Relaxed structures: MgZnSSe

Hydrostatic pressure was applied to MgZnSSe. The atoms and the lattice relaxed at each pressure.

MgZnSSe (P3m1), relaxed in PBEsol (VASP):
{"group": "P3m1", "cell": {"a": 3.972, "c": 6.576}, "sites": [["Mg", "1b", "1/3", "2/3", 0.0131], ["S", "1b", "1/3", "2/3", 0.3858], ["Se", "1c", "2/3", "1/3", 0.8609], ["Zn", "1c", "2/3", "1/3", 0.4902]]}

MgZnSSe (P3m1), relaxed in MS2 (GPAW):
{"group": "P3m1", "cell": {"a": 3.998, "c": 6.576}, "sites": [["Mg", "1b", "1/3", "2/3", 0.0117], ["S", "1b", "1/3", "2/3", 0.3843], ["Se", "1c", "2/3", "1/3", 0.8627], ["Zn", "1c", "2/3", "1/3", 0.4913]]}

MgZnSSe (P3m1), at 1.5 GPa, relaxed in PBEsol (VASP):
{"group": "P3m1", "cell": {"a": 3.938, "c": 6.533}, "sites": [["Mg", "1b", "1/3", "2/3", 0.0138], ["S", "1b", "1/3", "2/3", 0.3859], ["Se", "1c", "2/3", "1/3", 0.8605], ["Zn", "1c", "2/3", "1/3", 0.4898]]}

MgZnSSe (P3m1), at 1.5 GPa, relaxed in MS2 (GPAW):
{"group": "P3m1", "cell": {"a": 3.964, "c": 6.533}, "sites": [["Mg", "1b", "1/3", "2/3", 0.0123], ["S", "1b", "1/3", "2/3", 0.3845], ["Se", "1c", "2/3", "1/3", 0.8623], ["Zn", "1c", "2/3", "1/3", 0.4909]]}

MgZnSSe (P3m1), at 3 GPa, relaxed in PBEsol (VASP):
{"group": "P3m1", "cell": {"a": 3.907, "c": 6.495}, "sites": [["Mg", "1b", "1/3", "2/3", 0.0145], ["S", "1b", "1/3", "2/3", 0.386], ["Se", "1c", "2/3", "1/3", 0.86], ["Zn", "1c", "2/3", "1/3", 0.4895]]}

MgZnSSe (P3m1), at 3 GPa, relaxed in MS2 (GPAW):
{"group": "P3m1", "cell": {"a": 3.933, "c": 6.494}, "sites": [["Mg", "1b", "1/3", "2/3", 0.0129], ["S", "1b", "1/3", "2/3", 0.3846], ["Se", "1c", "2/3", "1/3", 0.8619], ["Zn", "1c", "2/3", "1/3", 0.4906]]}

MgZnSSe (P3m1), at 6 GPa, relaxed in PBEsol (VASP):
{"group": "P3m1", "cell": {"a": 3.852, "c": 6.428}, "sites": [["Mg", "1b", "1/3", "2/3", 0.0158], ["S", "1b", "1/3", "2/3", 0.3861], ["Se", "1c", "2/3", "1/3", 0.8592], ["Zn", "1c", "2/3", "1/3", 0.4889]]}

MgZnSSe (P3m1), at 6 GPa, relaxed in MS2 (GPAW):
{"group": "P3m1", "cell": {"a": 3.879, "c": 6.426}, "sites": [["Mg", "1b", "1/3", "2/3", 0.014], ["S", "1b", "1/3", "2/3", 0.3848], ["Se", "1c", "2/3", "1/3", 0.8611], ["Zn", "1c", "2/3", "1/3", 0.49]]}
